Relaxed structures: NbW2MoS8

Hydrostatic pressure was applied to NbW2MoS8. The atoms and the lattice relaxed at each pressure.

NbW2MoS8 (P3m1), at 1 GPa, relaxed in PBE+D3(BJ) (VASP):
{"group": "P3m1", "cell": {"a": 3.178, "c": 23.76}, "sites": [["Mo", "1c", "2/3", "1/3", 0.1252], ["Nb", "1a", 0, 0, 0.3746], ["S", "1a", 0, 0, 0.0599], ["S", "1a", 0, 0, 0.1905], ["S", "1a", 0, 0, 0.5591], ["S", "1a", 0, 0, 0.6906], ["S", "1c", "2/3", "1/3", 0.307], ["S", "1c", "2/3", "1/3", 0.4421], ["S", "1c", "2/3", "1/3", 0.8096], ["S", "1c", "2/3", "1/3", 0.9412], ["W", "1a", 0, 0, 0.8754], ["W", "1c", "2/3", "1/3", 0.6249]]}

NbW2MoS8 (P3m1), at 2 GPa, relaxed in PBE+D3(BJ) (VASP):
{"group": "P3m1", "cell": {"a": 3.169, "c": 23.533}, "sites": [["Mo", "1c", "2/3", "1/3", 0.1251], ["Nb", "1a", 0, 0, 0.3745], ["S", "1a", 0, 0, 0.0592], ["S", "1a", 0, 0, 0.1911], ["S", "1a", 0, 0, 0.5585], ["S", "1a", 0, 0, 0.6913], ["S", "1c", "2/3", "1/3", 0.3063], ["S", "1c", "2/3", "1/3", 0.4428], ["S", "1c", "2/3", "1/3", 0.809], ["S", "1c", "2/3", "1/3", 0.9419], ["W", "1a", 0, 0, 0.8754], ["W", "1c", "2/3", "1/3", 0.6249]]}

NbW2MoS8 (P3m1), at 4 GPa, relaxed in PBE+D3(BJ) (VASP):
{"group": "P3m1", "cell": {"a": 3.152, "c": 23.179}, "sites": [["Mo", "1c", "2/3", "1/3", 0.1251], ["Nb", "1a", 0, 0, 0.3745], ["S", "1a", 0, 0, 0.0581], ["S", "1a", 0, 0, 0.1921], ["S", "1a", 0, 0, 0.5574], ["S", "1a", 0, 0, 0.6924], ["S", "1c", "2/3", "1/3", 0.3053], ["S", "1c", "2/3", "1/3", 0.4438], ["S", "1c", "2/3", "1/3", 0.8079], ["S", "1c", "2/3", "1/3", 0.943], ["W", "1a", 0, 0, 0.8754], ["W", "1c", "2/3", "1/3", 0.6249]]}
